Crystal record: ScInGaCrO6 (R3)

This crystal was derived from ScIn2CrO6 (R3) by replacing 50% of the In by Ga in an ordered pattern.

The geometry is from HSE06 (our DFT code, 420 eV cutoff) under symmetry constraints. Single-point runs followed with PBEsol+U+SOC (VASP; U = 3.7 eV on Cr d). Values from r2SCAN (our DFT code) follow a separate relaxation.

Computing times, on virtual CPUs of a shared AMD EPYC server
Method | k-points | One run
HSE06 (our DFT code) | 4×4×4 | 1.7 min on 2 CPUs
r2SCAN (our DFT code) | 6×6×6 | 1.9 min on 1 CPU
PBEsol+U+SOC (VASP) | 6×6×6 | not given
mBJ (VASP) | 6×6×6 | not given
B3PW91 (VASP) | 3×3×3 | not given
PBEsol+DMFT (w2dynamics) | 8×8×8 | not given
One run is the wall time to compute the 10-atom cell from scratch, at fixed geometry with those k-points, plus any analysis of its bands, orbitals and charges, which differs between methods. Semilocal runs correct the energies, forces and stresses of HSE06 (our DFT code) and B3PW91 (VASP) for a coarse k-mesh, and a single run's time leaves them out. DMFT's k-points and times are for primitive cells, which can have fewer atoms, and one run covers its bands and all the iterations of its loop.

Bulk ScInGaCrO6 was computed with parallel spins. At its relaxed geometry under PBEsol, the lower of two antiparallel starts ends within 15 meV per magnetic atom, so the true order is left open.

The crystal is trigonal, R3 (No. 146, hexagonal axes), with a = 5.180 Å, c = 14.023 Å. Its sites are O 9b (0.2822, 0.3106, 0.1069), 9b (0.0332, 0.3563, 0.2651); Sc 3a (0, 0, 0.9969); Cr 3a (0, 0, 0.5094); Ga 3a (0, 0, 0.2048); In 3a (0, 0, 0.7187).

Band gap (eV): HSE06 gives 3.95, r2SCAN gives 2.33, PBEsol+U+SOC gives 2.57
Formation energy (eV/atom): HSE06 gives −2.370, r2SCAN gives −2.504
Spin moment per atom (μB): HSE06 gives 0.30, r2SCAN gives 0.30, PBEsol+U+SOC gives 0.30
Volume per atom (Å³): HSE06 gives 10.86, r2SCAN gives 10.91

Local-orbital AM05 in the program SIESTA disagrees on the band gap, giving 0.87 eV. PBEsol in our DFT code disagrees on the band gap, giving 1.08 eV. Dynamical mean-field theory (PBEsol+DMFT in w2dynamics; U = 5.7 eV and J = 0.7 eV on Cr d; a static U of 8 eV on O p) describes the paramagnet at 600 K. Such results depend on U and J, and a gap is typically 0.6 eV off. The paramagnet is an insulator, whose states are 82% Cr d just below the gap and 65% just above. It has a gap of about 2.7 eV and unscreened d moments of up to 2.9 μB.

At 0 K, PBEsol in our DFT code finds no imaginary vibration at the zone centre. Its HSE06 energy of mixing from ScIn2CrO6 and ScGa2CrO6 in the R3 structure is +4 meV/atom.